Mo2PAs (P-6m2)

Mo2PAs was built from Cr2PAs (P-6m2; itself made from CrAs by substitution) by replacing Cr by Mo.

How was it computed?
Structure relaxed by PBEsol in the program VASP. Relaxed separately: the machine-learned potential PET-OMat-S.

Computing times, on virtual CPUs of a shared server
Method | k-points | One run
PBEsol (VASP) | 12×12×7 | 51 s on 1 CPU
r2SCAN+rVV10 (VASP) | 12×12×7 | 3.6 min on 1 CPU
PET-OMat-S | n/a | under 1 s on 1 CPU
One run is the wall time to compute the 4-atom cell from scratch, at fixed geometry with those k-points, plus any analysis of its bands, orbitals and charges, which differs between methods.

The cell's proportions changed by 28% as it relaxed. The density of states is a broadened average over interpolated bands, and can be 20% or more from the value at the Fermi level itself. The formation energy's elemental references include orthorhombic P. The Fermi velocity is from interpolated bands, which at times puts it 10 to 20% too low.

Where are the atoms?
The crystal is hexagonal (P-6m2). Its primitive cell in POSCAR format:
Mo2PAs
1.0
3.2329 0 0
-1.6165 2.7998 0
0 0 6.6142
P Mo As
1 2 1
Direct
0 0 0
0.6667 0.3333 0.7648
0.6667 0.3333 0.2352
0.3333 0.6667 0.5

What does the calculation predict?
Property | PBEsol | PET-OMat-S
Formation energy (eV/atom) | −0.482 | −0.384
Volume per atom (Å³) | 14.97 | 15.36
Bulk modulus (GPa) | n/a | 190
Density of states at E_F (states/eV per atom) | 0.49 | n/a
Mean Fermi velocity (10⁵ m/s) | 5.4 | n/a

It has no band gap in PBEsol, and the states at the Fermi level are mainly Mo d.

What is known of its stability?
At 0 K, PET-OMat-S finds no imaginary vibration in a supercell of 16 atoms.